Crystal record: La2OSeF2 (R-3m)

The starting structure is a calculated one from the Open Quantum Materials Database.

The geometry is from HSE06 (our DFT code, 420 eV cutoff) under symmetry constraints. Values from r2SCAN (our DFT code) and the machine-learned potential SevenNet-0 follow a separate relaxation.

Computing times, on virtual CPUs of a shared AMD EPYC server
Method | k-points | One run
HSE06 (our DFT code) | 7×7×7 | 55 s on 12 CPUs
r2SCAN (our DFT code) | 7×7×7 | 78 s on 1 CPU
r2SCAN+rVV10 (our DFT code) | 7×7×7 | 59 s on 1 CPU
SevenNet-0 | n/a | under 1 s on 1 CPU
One run is the wall time to compute the 12-atom cell from scratch, at fixed geometry with those k-points, plus any analysis of its bands, orbitals and charges, which differs between methods.

Property | Method and value
Band gap (eV) | HSE06 gives 3.73, r2SCAN gives 3.07
Formation energy (eV/atom) | HSE06 gives −3.628, r2SCAN gives −3.764, SevenNet-0 gives −3.454
Volume per atom (Å³) | HSE06 gives 18.44, r2SCAN gives 18.53, SevenNet-0 gives 18.77
Bulk modulus (GPa) | SevenNet-0 gives 80

In HSE06 the gap is indirect. GAM typically makes a semiconductor's gap 0.7 eV too narrow. GAM in the program VASP disagrees on the band gap, giving 1.72 eV.

The measured lattice constant a is 4.1813 Å (Buyer et al., 2019), while HSE06 gives 4.146 Å. The measured lattice constant c is 44.782 Å (Buyer et al., 2019), while HSE06 gives 44.606 Å. The measured volume per atom is 18.83 Å³ (Buyer et al., 2019), while HSE06 gives 18.44 Å³.

At 0 K, PBEsol in our DFT code finds no imaginary vibration at the zone centre.

data_La2OSeF2
_symmetry_space_group_name_H-M 'R-3m'
_symmetry_Int_Tables_number 166
_cell_length_a 4.146
_cell_length_b 4.146
_cell_length_c 44.606
_cell_angle_alpha 90
_cell_angle_beta 90
_cell_angle_gamma 120
loop_
_atom_site_label
_atom_site_fract_x
_atom_site_fract_y
_atom_site_fract_z
O1 0 0 0.1862
F1 0 0 0.0364
F2 0 0 0.348
Se1 0 0 0.4208
La1 0 0 0.1333
La2 0 0 0.2932